Orthorhombic Sr2In3 from first principles

The starting structure is a calculated one from the Alexandria database (agm003207273).

Method
r2SCAN: meta-GGA DFT (our DFT code), gave the structure
HSE06: hybrid DFT (our DFT code), at the r2SCAN geometry
PBEsol: plane-wave DFT (our DFT code), relaxed for itself
PET-OMAD-S: machine-learned potential, relaxed for itself

Computing times, on virtual CPUs of a shared AMD EPYC server
Method | k-points | One run
r2SCAN (our DFT code) | 6×6×6 | 1.7 min on 2 CPUs
r2SCAN (VASP) | 6×6×6 | not given
PBEsol (our DFT code) | 6×6×6 | 2 min on 1 CPU
r2SCAN (our DFT code, second run) | 6×6×6 | 2.2 min on 1 CPU
HSE06 (our DFT code) | 6×6×6 | 97 s on 12 CPUs
PET-OMAD-S | n/a | under 1 s on 1 CPU
One run is the wall time to compute the 10-atom cell from scratch, at fixed geometry with those k-points, plus any analysis of its bands, orbitals and charges, which differs between methods.

HSE06 tends to make a metal's bands too wide and its moments too large, so a GGA is often nearer to measurement. The density of states is a broadened average over interpolated bands, and can be 20% or more from the value at the Fermi level itself.

Structure
The crystal is orthorhombic (Fdd2). Its primitive cell in extended XYZ format, in Å:
10
Lattice="0 8.3678 3.3505 5.7098 0 3.3505 5.7098 8.3678 0" pbc="T T T"
Sr 6.612 13.439 3.361
Sr 4.808 3.297 3.361
Sr 7.663 9.255 1.686
Sr 3.757 7.481 1.686
In 5.71 8.368 5.425
In 2.855 4.184 0.399
In 6.543 6.335 3.279
In 4.876 10.4 3.279
In 7.731 10.519 4.955
In 9.398 14.584 4.955

Properties
Formation energy (eV/atom): r2SCAN gives −0.551, PBEsol gives −0.456, PET-OMAD-S gives −0.461
Volume per atom (Å³): r2SCAN gives 32.02, PBEsol gives 30.82, PET-OMAD-S gives 30.81
Bulk modulus (GPa): PBEsol gives 35, PET-OMAD-S gives 34
Density of states at E_F (states/eV per atom): r2SCAN gives 0.50, HSE06 gives 0.43, PBEsol gives 0.56
Shear modulus (GPa): PBEsol gives 21, PET-OMAD-S gives 19
Debye temperature from elasticity (K): PBEsol gives 205, PET-OMAD-S gives 195

It has no band gap in r2SCAN, and the states at the Fermi level are mainly In p. It has none in HSE06 either.

Stability
At 0 K, PBEsol finds no imaginary vibration at the zone centre.